Relaxed structures: Cs2NaYCl6

The Na and Y atoms of Cs2NaYCl6 were arranged in different patterns on the sites that they share. All patterns used one cell of 20 atoms with 4 of these sites, and the atoms and the lattice relaxed.

Cs2NaYCl6 (I4/mmm), relaxed in r2SCAN (VASP):
{"group": "I4/mmm", "cell": {"a": 7.583, "c": 10.729}, "sites": [["Cl", "4e", 0, 0, 0.2448], ["Cl", "8h", 0.2449, 0.2449, 0], ["Cs", "4d", 0, 0.5, 0.25], ["Na", "2b", 0, 0, 0.5], ["Y", "2a", 0, 0, 0]]}

Cs2NaYCl6 (started in I4/mmm), relaxed in PBEsol (VASP):
{"group": "Fm-3m", "cell": {"a": 10.651}, "sites": [["Cl", "24e", 0, 0, 0.2444], ["Cs", "8c", 0.25, 0.25, 0.25], ["Na", "4b", 0, 0, 0.5], ["Y", "4a", 0, 0, 0]]}

Cs2NaYCl6 (I4/mmm), relaxed in LDA (SIESTA):
{"group": "I4/mmm", "cell": {"a": 7.35, "c": 10.392}, "sites": [["Cl", "4e", 0, 0, 0.2473], ["Cl", "8h", 0.2473, 0.2473, 0], ["Cs", "4d", 0, 0.5, 0.25], ["Na", "2b", 0, 0, 0.5], ["Y", "2a", 0, 0, 0]]}

Cs2NaYCl6 (P4/mmm), P4/mmm order with 67% unlike pairs, relaxed in r2SCAN (VASP):
{"group": "P4/mmm", "cell": {"a": 7.611, "c": 5.373}, "sites": [["Cl", "1b", 0, 0, 0.5], ["Cl", "1d", 0.5, 0.5, 0.5], ["Cl", "4j", 0.2595, 0.2595, 0], ["Cs", "2e", 0, 0.5, 0.5], ["Na", "1a", 0, 0, 0], ["Y", "1c", 0.5, 0.5, 0]]}

Cs2NaYCl6 (P4/mmm), P4/mmm order with 67% unlike pairs, relaxed in PBEsol (VASP):
{"group": "P4/mmm", "cell": {"a": 7.569, "c": 5.32}, "sites": [["Cl", "1b", 0, 0, 0.5], ["Cl", "1d", 0.5, 0.5, 0.5], ["Cl", "4j", 0.2601, 0.2601, 0], ["Cs", "2e", 0, 0.5, 0.5], ["Na", "1a", 0, 0, 0], ["Y", "1c", 0.5, 0.5, 0]]}

Cs2NaYCl6 (P4/mmm), P4/mmm order with 67% unlike pairs, relaxed in LDA (SIESTA):
{"group": "P4/mmm", "cell": {"a": 7.356, "c": 5.22}, "sites": [["Cl", "1b", 0, 0, 0.5], ["Cl", "1d", 0.5, 0.5, 0.5], ["Cl", "4j", 0.256, 0.256, 0], ["Cs", "2e", 0, 0.5, 0.5], ["Na", "1a", 0, 0, 0], ["Y", "1c", 0.5, 0.5, 0]]}

Cs2NaYCl6 (P4/mmm), P4/mmm order with 33% unlike pairs, relaxed in r2SCAN (VASP):
{"group": "P4/mmm", "cell": {"a": 5.36, "c": 11.046}, "sites": [["Cl", "2e", 0, 0.5, 0.5], ["Cl", "2f", 0, 0.5, 0], ["Cl", "2g", 0, 0, 0.2318], ["Cs", "2h", 0.5, 0.5, 0.2995], ["Na", "1b", 0, 0, 0.5], ["Y", "1a", 0, 0, 0]]}

Cs2NaYCl6 (P4/mmm), P4/mmm order with 33% unlike pairs, relaxed in PBEsol (VASP):
{"group": "P4/mmm", "cell": {"a": 5.313, "c": 11.042}, "sites": [["Cl", "2e", 0, 0.5, 0.5], ["Cl", "2f", 0, 0.5, 0], ["Cl", "2g", 0, 0, 0.2306], ["Cs", "2h", 0.5, 0.5, 0.3035], ["Na", "1b", 0, 0, 0.5], ["Y", "1a", 0, 0, 0]]}

Cs2NaYCl6 (P4/mmm), P4/mmm order with 33% unlike pairs, relaxed in LDA (SIESTA):
{"group": "P4/mmm", "cell": {"a": 5.212, "c": 10.585}, "sites": [["Cl", "2e", 0, 0.5, 0.5], ["Cl", "2f", 0, 0.5, 0], ["Cl", "2g", 0, 0, 0.2378], ["Cs", "2h", 0.5, 0.5, 0.2971], ["Na", "1b", 0, 0, 0.5], ["Y", "1a", 0, 0, 0]]}
